Relaxed structures: Ca6O5F

Films of Ca6O5F with (010) faces were cut to different thicknesses. Each has the bulk's composition, and bare surfaces. Indices refer to the conventional cell of the ordered crystal (C2/m). On the cubic axes of the simpler crystal in which O and F aren't told apart, (010) is of the type {110}. The in-plane lattice was held at the bulk's, and all atoms relaxed.

Ca6O5F (C2/m), relaxed in PBEsol:
{"group": "C2/m", "cell": {"a": 5.85, "b": 10.129, "c": 5.847, "beta": 109.5}, "sites": [["Ca", "4i", 0.2408, 0, 0.7589], ["Ca", "8j", 0.2419, 0.1728, 0.2445], ["F", "2d", 0, 0.5, 0.5], ["O", "2a", 0, 0, 0], ["O", "4g", 0, 0.3352, 0], ["O", "4h", 0, 0.167, 0.5]]}

Ca6O5F (C2/m), relaxed in r2SCAN+D3(BJ):
{"group": "C2/m", "cell": {"a": 5.856, "b": 10.141, "c": 5.853, "beta": 109.48}, "sites": [["Ca", "4i", 0.2412, 0, 0.7584], ["Ca", "8j", 0.2422, 0.1725, 0.2446], ["F", "2d", 0, 0.5, 0.5], ["O", "2a", 0, 0, 0], ["O", "4g", 0, 0.3354, 0], ["O", "4h", 0, 0.1669, 0.5]]}

The (010) surface of Ca6O5F (C2/m), 5.1 Å film, relaxed in r2SCAN:
12
Lattice="5.8815 0.0005 0 -1.9637 5.5475 0 0 0 16.501" pbc="T T F"
Ca 3.957 1.439 6.504
Ca -0.039 4.109 6.504
O 0 0 6.695
O 1.959 2.774 6.695
F 2.941 0 8.25
Ca 0.934 1.419 8.25
O -0.982 2.774 8.25
Ca 2.984 4.129 8.25
O 0 0 9.806
O 1.959 2.774 9.806
Ca 3.957 1.439 9.997
Ca -0.039 4.109 9.997

The (010) surface of Ca6O5F (C2/m), 5.1 Å film, relaxed in PBEsol:
12
Lattice="5.8466 0.0002 0 -1.9524 5.5145 0 0 0 16.501" pbc="T T F"
Ca 3.933 1.43 6.516
Ca -0.038 4.085 6.516
O 0 0 6.698
O 1.947 2.757 6.698
F 2.923 0 8.25
Ca 0.929 1.41 8.25
O -0.976 2.757 8.25
Ca 2.965 4.105 8.25
O 0 0 9.803
O 1.947 2.757 9.803
Ca 3.933 1.43 9.985
Ca -0.038 4.085 9.985

The (010) surface of Ca6O5F (C2/m), 5.1 Å film, relaxed in r2SCAN+D3(BJ):
12
Lattice="5.853 0.0006 0 -1.9541 5.5209 0 0 0 16.501" pbc="T T F"
Ca 3.937 1.432 6.499
Ca -0.038 4.09 6.499
O 0 0 6.692
O 1.949 2.761 6.692
F 2.926 0 8.25
Ca 0.931 1.412 8.25
O -0.977 2.76 8.25
Ca 2.968 4.11 8.25
O 0 0 9.809
O 1.949 2.761 9.809
Ca 3.937 1.432 10.002
Ca -0.038 4.09 10.002

The (010) surface of Ca6O5F (C2/m), 10.1 Å film, relaxed in r2SCAN:
24
Lattice="5.8815 0.0005 0 -1.9637 5.5475 0 0 0 21.5662" pbc="T T F"
Ca 3.959 1.447 6.356
Ca -0.042 4.101 6.356
O 0 0 6.754
O 1.959 2.774 6.762
Ca 0.917 1.426 8.148
O -0.982 2.774 8.149
Ca 3 4.122 8.148
F 2.941 0 8.269
O 0 0 10.006
Ca 3.931 1.436 9.968
O 1.959 2.774 10.036
Ca -0.013 4.112 9.968
O 2.941 0 11.53
Ca 0.969 1.339 11.598
O -0.982 2.774 11.561
Ca 2.949 4.209 11.598
F 1.959 2.774 13.298
O 0 0 13.418
Ca 3.982 1.348 13.419
Ca -0.064 4.2 13.419
O 2.941 0 14.804
O -0.982 2.774 14.812
Ca 0.94 1.327 15.21
Ca 2.978 4.221 15.21

The (010) surface of Ca6O5F (C2/m), 10.1 Å film, relaxed in PBEsol:
24
Lattice="5.8466 0.0002 0 -1.9524 5.5145 0 0 0 21.5662" pbc="T T F"
Ca 3.936 1.439 6.382
Ca -0.042 4.076 6.382
O 0 0 6.762
O 1.947 2.757 6.768
Ca 0.913 1.417 8.154
O -0.976 2.757 8.155
Ca 2.981 4.098 8.154
F 2.923 0 8.294
O 0 0 10.009
Ca 3.907 1.426 9.977
O 1.947 2.757 10.036
Ca -0.012 4.088 9.977
O 2.923 0 11.53
Ca 0.964 1.331 11.589
O -0.976 2.757 11.558
Ca 2.93 4.183 11.589
F 1.947 2.757 13.272
O 0 0 13.411
Ca 3.958 1.34 13.412
Ca -0.063 4.174 13.412
O 2.923 0 14.798
O -0.976 2.757 14.805
Ca 0.934 1.319 15.184
Ca 2.96 4.196 15.184

The (010) surface of Ca6O5F (C2/m), 10.1 Å film, relaxed in r2SCAN+D3(BJ):
24
Lattice="5.853 0.0006 0 -1.9541 5.5209 0 0 0 21.5662" pbc="T T F"
Ca 3.94 1.439 6.36
Ca -0.041 4.083 6.36
O 0 0 6.758
O 1.949 2.761 6.765
Ca 0.915 1.418 8.157
O -0.977 2.76 8.16
Ca 2.984 4.103 8.157
F 2.926 0 8.274
O 0 0 10.004
Ca 3.912 1.428 9.968
O 1.949 2.761 10.034
Ca -0.013 4.093 9.968
O 2.926 0 11.532
Ca 0.964 1.333 11.598
O -0.977 2.76 11.562
Ca 2.935 4.189 11.598
F 1.949 2.761 13.292
O 0 0 13.406
Ca 3.961 1.343 13.409
Ca -0.062 4.179 13.409
O 2.926 0 14.801
O -0.977 2.76 14.808
Ca 0.936 1.322 15.206
Ca 2.963 4.199 15.206

The (010) surface of Ca6O5F (C2/m), 15.2 Å film, relaxed in r2SCAN:
36
Lattice="5.8815 0.0005 0 -1.9637 5.5475 0 0 0 26.6314" pbc="T T F"
Ca 3.951 1.438 6.159
Ca -0.033 4.11 6.159
O 0 0 6.675
O 1.959 2.774 6.691
Ca 0.916 1.423 8.034
Ca 3.002 4.125 8.034
O -0.982 2.774 8.248
F 2.941 0 8.397
Ca 3.94 1.45 9.884
Ca -0.022 4.098 9.884
O 0 0 9.987
O 1.959 2.774 10.037
Ca 0.972 1.339 11.513
Ca 2.946 4.209 11.513
O 2.941 0 11.653
O -0.982 2.774 11.652
O 0 0 13.316
Ca 3.999 1.334 13.316
F 1.959 2.774 13.316
Ca -0.081 4.214 13.316
O 2.941 0 14.979
O -0.982 2.774 14.979
Ca 0.972 1.339 15.118
Ca 2.946 4.209 15.118
O 0 0 16.645
O 1.959 2.774 16.595
Ca 3.94 1.45 16.748
Ca -0.022 4.098 16.748
F 2.941 0 18.234
O -0.982 2.774 18.384
Ca 0.916 1.423 18.598
Ca 3.002 4.125 18.598
O 1.959 2.774 19.941
O 0 0 19.956
Ca 3.951 1.438 20.472
Ca -0.033 4.11 20.472

The (010) surface of Ca6O5F (C2/m), 15.2 Å film, relaxed in PBEsol:
36
Lattice="5.8466 0.0002 0 -1.9524 5.5145 0 0 0 26.6314" pbc="T T F"
Ca 3.931 1.432 6.248
Ca -0.036 4.082 6.248
O 0 0 6.713
O 1.947 2.757 6.725
Ca 0.913 1.414 8.079
Ca 2.981 4.1 8.079
O -0.976 2.757 8.248
F 2.923 0 8.41
Ca 3.916 1.439 9.918
Ca -0.022 4.076 9.918
O 0 0 10.001
O 1.947 2.757 10.045
Ca 0.966 1.331 11.529
Ca 2.929 4.184 11.529
O 2.923 0 11.653
O -0.976 2.757 11.653
O 0 0 13.316
Ca 3.974 1.325 13.316
F 1.947 2.757 13.316
Ca -0.08 4.189 13.316
O 2.923 0 14.978
O -0.976 2.757 14.978
Ca 0.966 1.331 15.102
Ca 2.929 4.184 15.102
O 0 0 16.631
O 1.947 2.757 16.586
Ca 3.916 1.439 16.713
Ca -0.022 4.076 16.713
F 2.923 0 18.221
O -0.976 2.757 18.383
Ca 0.913 1.414 18.552
Ca 2.981 4.1 18.552
O 0 0 19.918
O 1.947 2.757 19.906
Ca 3.931 1.432 20.383
Ca -0.036 4.082 20.383

The (010) surface of Ca6O5F (C2/m), 15.2 Å film, relaxed in r2SCAN+D3(BJ):
36
Lattice="5.853 0.0006 0 -1.9541 5.5209 0 0 0 26.6314" pbc="T T F"
Ca 3.933 1.431 6.192
Ca -0.034 4.091 6.192
O 0 0 6.698
O 1.949 2.761 6.711
Ca 0.914 1.415 8.063
Ca 2.985 4.106 8.063
O -0.977 2.76 8.26
F 2.926 0 8.402
Ca 3.921 1.44 9.901
Ca -0.022 4.081 9.901
O 0 0 9.996
O 1.949 2.761 10.044
Ca 0.966 1.334 11.526
Ca 2.933 4.188 11.526
O 2.926 0 11.655
O -0.977 2.76 11.658
O 0 0 13.316
Ca 3.976 1.329 13.316
F 1.949 2.761 13.316
Ca -0.077 4.192 13.316
O 2.926 0 14.977
O -0.977 2.76 14.973
Ca 0.966 1.334 15.106
Ca 2.933 4.188 15.106
O 0 0 16.636
O 1.949 2.761 16.588
Ca 3.921 1.44 16.731
Ca -0.022 4.081 16.731
F 2.926 0 18.229
O -0.977 2.76 18.372
Ca 0.914 1.415 18.568
Ca 2.985 4.106 18.568
O 0 0 19.934
O 1.949 2.761 19.92
Ca 3.933 1.431 20.439
Ca -0.034 4.091 20.439
